Relaxed structures: Mn2Ni5Ge

One point defect at a time was put into Mn2Ni5Ge: Ni vacancy (site 2 of 3); Ni-on-Ge antisite. The perfect cell has 32 atoms. Its lattice was held, and the atoms relaxed.

Mn2Ni5Ge (Pbam), spin-polarized, relaxed in PBEsol:
{"group": "Pbam", "cell": {"a": 5.005, "b": 9.942, "c": 3.634}, "sites": [["Ge", "2d", 0, 0.5, 0.5], ["Mn", "4g", 0.2159, 0.1338, 0], ["Ni", "2b", 0, 0, 0.5], ["Ni", "4g", 0.2247, 0.3808, 0], ["Ni", "4h", 0.0329, 0.7494, 0.5]]}

A neutral Ni vacancy (site 2 of 3) in Mn2Ni5Ge (Pbam), 32-atom cell, spin-polarized, relaxed in PBEsol:
31
Lattice="-5.0055 0 -3.6337 5.0055 0 -3.6337 0 -9.942 0" pbc="T T T"
Ni 0.001 -9.932 -5.462
Ge 2.493 -9.939 -5.456
Ge 0.042 -5.017 -5.476
Ni 0.172 -2.492 -5.454
Ni 2.332 -7.459 -5.402
Ni -0.199 -7.445 -5.398
Ni 2.514 -4.959 -5.41
Ni -2.333 -2.486 -5.45
Ni -1.422 -8.759 -3.634
Ni 3.641 -8.758 -3.634
Mn 1.068 -8.632 -3.634
Mn -3.937 -8.462 -3.634
Mn -1.562 -6.285 -3.634
Mn 3.666 -6.301 -3.634
Ni 1.131 -6.164 -3.634
Ni -1.107 -3.817 -3.634
Ni 3.923 -3.787 -3.634
Mn -3.567 -3.703 -3.634
Mn 1.417 -3.639 -3.634
Mn -1.073 -1.337 -3.634
Mn 3.92 -1.333 -3.634
Ni -3.624 -1.177 -3.634
Ni 1.379 -1.188 -3.634
Ni 2.332 -7.459 -1.866
Ni -0.199 -7.445 -1.87
Ni 2.514 -4.959 -1.857
Ni 0.001 -9.932 -1.806
Ge 2.493 -9.939 -1.812
Ge 0.042 -5.017 -1.792
Ni -2.333 -2.486 -1.817
Ni 0.172 -2.492 -1.814

A neutral Ni vacancy (site 2 of 3) in Mn2Ni5Ge (Pbam), 32-atom cell, spin-polarized, relaxed in r2SCAN:
31
Lattice="-5.0352 0 -3.7 5.0352 0 -3.7 0 -9.9797 0" pbc="T T T"
Ni 0.006 -9.962 -5.566
Ge 0.037 -5.028 -5.566
Ni 0.22 -2.508 -5.558
Ge -2.521 -9.978 -5.542
Ni -0.255 -7.458 -5.492
Ni 2.29 -7.497 -5.49
Ni 2.528 -4.987 -5.5
Ni -2.297 -2.494 -5.55
Ni -1.479 -8.809 -3.7
Ni 3.623 -8.816 -3.7
Mn 1.022 -8.658 -3.7
Mn -4.006 -8.48 -3.7
Mn -1.629 -6.32 -3.7
Mn 3.643 -6.336 -3.7
Ni 1.089 -6.17 -3.7
Ni -1.076 -3.849 -3.7
Ni 3.984 -3.82 -3.7
Mn -3.543 -3.706 -3.7
Mn 1.467 -3.636 -3.7
Mn -1.031 -1.352 -3.7
Mn 3.99 -1.349 -3.7
Ni -3.603 -1.161 -3.7
Ni 1.438 -1.17 -3.7
Ge -2.521 -9.978 -1.858
Ni -0.255 -7.458 -1.908
Ni 2.29 -7.497 -1.91
Ni 2.528 -4.987 -1.9
Ni -2.297 -2.494 -1.85
Ni 0.006 -9.962 -1.834
Ge 0.037 -5.028 -1.834
Ni 0.22 -2.508 -1.842

A neutral Ni-on-Ge antisite in Mn2Ni5Ge (Pbam), 32-atom cell, spin-polarized, relaxed in PBEsol:
{"group": "C2/m", "cell": {"a": 10.011, "b": 7.267, "c": 9.942, "beta": 90.0}, "sites": [["Ge", "2d", 0, 0.5, 0.5], ["Ge", "4i", 0.2499, 0.5, 0.9996], ["Mn", "8j", 0.1106, 0.2496, 0.1337], ["Mn", "8j", 0.1342, 0.2422, 0.6288], ["Ni", "2a", 0, 0, 0], ["Ni", "2b", 0, 0.5, 0], ["Ni", "2c", 0, 0, 0.5], ["Ni", "4i", 0.0101, 0, 0.7501], ["Ni", "4i", 0.0124, 0.5, 0.7487], ["Ni", "4i", 0.2382, 0.5, 0.2489], ["Ni", "4i", 0.2391, 0, 0.2496], ["Ni", "4i", 0.2486, 0.5, 0.5022], ["Ni", "8j", 0.1182, 0.2488, 0.378], ["Ni", "8j", 0.1349, 0.2499, 0.8797]]}

A neutral Ni-on-Ge antisite in Mn2Ni5Ge (Pbam), 32-atom cell, spin-polarized, relaxed in r2SCAN:
{"group": "C2/m", "cell": {"a": 10.07, "b": 7.4, "c": 9.98, "beta": 90.0}, "sites": [["Ge", "2d", 0, 0.5, 0.5], ["Ge", "4i", 0.25, 0.5, 0.9995], ["Mn", "8j", 0.1079, 0.2496, 0.1338], ["Mn", "8j", 0.1364, 0.2431, 0.6292], ["Ni", "2a", 0, 0, 0], ["Ni", "2b", 0, 0.5, 0], ["Ni", "2c", 0, 0, 0.5], ["Ni", "4i", 0.0135, 0, 0.7495], ["Ni", "4i", 0.0157, 0.5, 0.7486], ["Ni", "4i", 0.236, 0.5, 0.2492], ["Ni", "4i", 0.2367, 0, 0.2499], ["Ni", "4i", 0.2493, 0.5, 0.5018], ["Ni", "8j", 0.116, 0.2493, 0.3785], ["Ni", "8j", 0.1378, 0.2501, 0.8802]]}
